Monoclinic ZrPd2CoSi4 from first principles

ZrPd2CoSi4 was derived from ZrPd2NiSi4 (Pm; itself made from NiSi by substitution) by replacing Ni by Co.

The geometry is from r2SCAN (VASP, 450 eV cutoff) under symmetry constraints. Values from PBEsol (VASP) and the machine-learned potential MACE-MPA-0 follow a separate relaxation.

Computing times, on virtual CPUs of a shared Intel Xeon server
Method | k-points | One run
r2SCAN (VASP) | 7×11×7 | not given
r2SCAN (GPAW) | 7×11×7 | 14 min on 8 CPUs
PBEsol (VASP) | 7×11×7 | not given
OFR2 (VASP) | 7×11×7 | not given
MACE-MPA-0 | n/a | under 1 s on 1 CPU
One run is the wall time to compute the 8-atom cell from scratch, at fixed geometry with those k-points, plus any analysis of its bands, orbitals and charges, which differs between methods.

The properties listed below are for a state with no moment on Co. The density of states is a broadened average over interpolated bands, and can be 20% or more from the value at the Fermi level itself.

data_ZrPd2CoSi4
_symmetry_space_group_name_H-M 'Pm'
_symmetry_Int_Tables_number 6
_cell_length_a 5.706
_cell_length_b 3.671
_cell_length_c 5.817
_cell_angle_alpha 90
_cell_angle_beta 101.72
_cell_angle_gamma 90
loop_
_atom_site_label
_atom_site_fract_x
_atom_site_fract_y
_atom_site_fract_z
Si1 0.423 0.5 0.8549
Si2 0.6868 0 0.1038
Si3 0.0916 0.5 0.3099
Si4 0.8701 0 0.7325
Co1 0.8302 0.5 0.9625
Zr1 0.6243 0.5 0.4199
Pd1 0.241 0 0.5649
Pd2 0.2332 0 0.0516

At 0 K, MACE-MPA-0 finds a vibration that is very soft or unstable.

Formation energy (eV/atom): r2SCAN gives −0.472, PBEsol gives −0.605, MACE-MPA-0 gives −0.536
Volume per atom (Å³): r2SCAN gives 14.91, PBEsol gives 14.45, MACE-MPA-0 gives 14.77
Bulk modulus (GPa): MACE-MPA-0 gives 129
Density of states at E_F (states/eV per atom): r2SCAN gives 0.35, PBEsol gives 0.36

It has no band gap in r2SCAN.